Relaxed structures: PdNiGeSi

Films of PdNiGeSi with (010) faces were cut to different thicknesses. Each has the bulk's composition, and bare surfaces. Indices refer to the conventional cell of the ordered crystal (Pmc21). The in-plane lattice was held at the bulk's, and all atoms relaxed.

The (010) surface of PdNiGeSi (Pmc21), 6.1 Å film, relaxed in PBE (Quantum ESPRESSO):
8
Lattice="5.4805 0 0 0 3.4688 0 0 0 18.1681" pbc="T T F"
Pd 5.458 1.734 6.703
Ge 3.656 0 7.112
Si 1.767 1.734 8.25
Ni 0.08 0 8.755
Ni 2.82 0 9.413
Si 4.508 1.734 9.918
Ge 0.916 0 11.056
Pd 2.717 1.734 11.465

The (010) surface of PdNiGeSi (Pmc21), 12.1 Å film, relaxed in PBE (Quantum ESPRESSO):
16
Lattice="5.4805 0 0 0 3.4688 0 0 0 24.2321" pbc="T T F"
Pd 5.426 1.734 6.722
Ge 3.604 0 7.088
Si 1.764 1.734 8.216
Ni 0.028 0 8.766
Ni 2.824 0 9.415
Si 4.46 1.734 9.935
Ge 1.01 0 10.952
Pd 2.807 1.734 11.691
Pd 0.067 1.734 12.541
Ge 3.75 0 13.28
Si 1.719 1.734 14.297
Ni 0.083 0 14.817
Ni 2.769 0 15.466
Si 4.504 1.734 16.016
Ge 0.864 0 17.144
Pd 2.686 1.734 17.51

The (010) surface of PdNiGeSi (Pmc21), 18.2 Å film, relaxed in PBE (Quantum ESPRESSO):
24
Lattice="5.4805 0 0 0 3.4688 0 0 0 30.296" pbc="T T F"
Pd 5.411 1.734 6.728
Ge 3.583 0 7.082
Si 1.756 1.734 8.209
Ni 0.017 0 8.77
Ni 2.804 0 9.414
Si 4.437 1.734 9.915
Ge 0.993 0 10.956
Pd 2.8 1.734 11.68
Pd 0.061 1.734 12.56
Ge 3.741 0 13.262
Si 1.735 1.734 14.273
Ni 0.065 0 14.83
Ni 2.805 0 15.466
Si 4.475 1.734 16.023
Ge 1.001 0 17.034
Pd 2.801 1.734 17.736
Pd 0.059 1.734 18.616
Ge 3.733 0 19.34
Si 1.697 1.734 20.381
Ni 0.064 0 20.882
Ni 2.757 0 21.526
Si 4.496 1.734 22.087
Ge 0.842 0 23.214
Pd 2.671 1.734 23.568
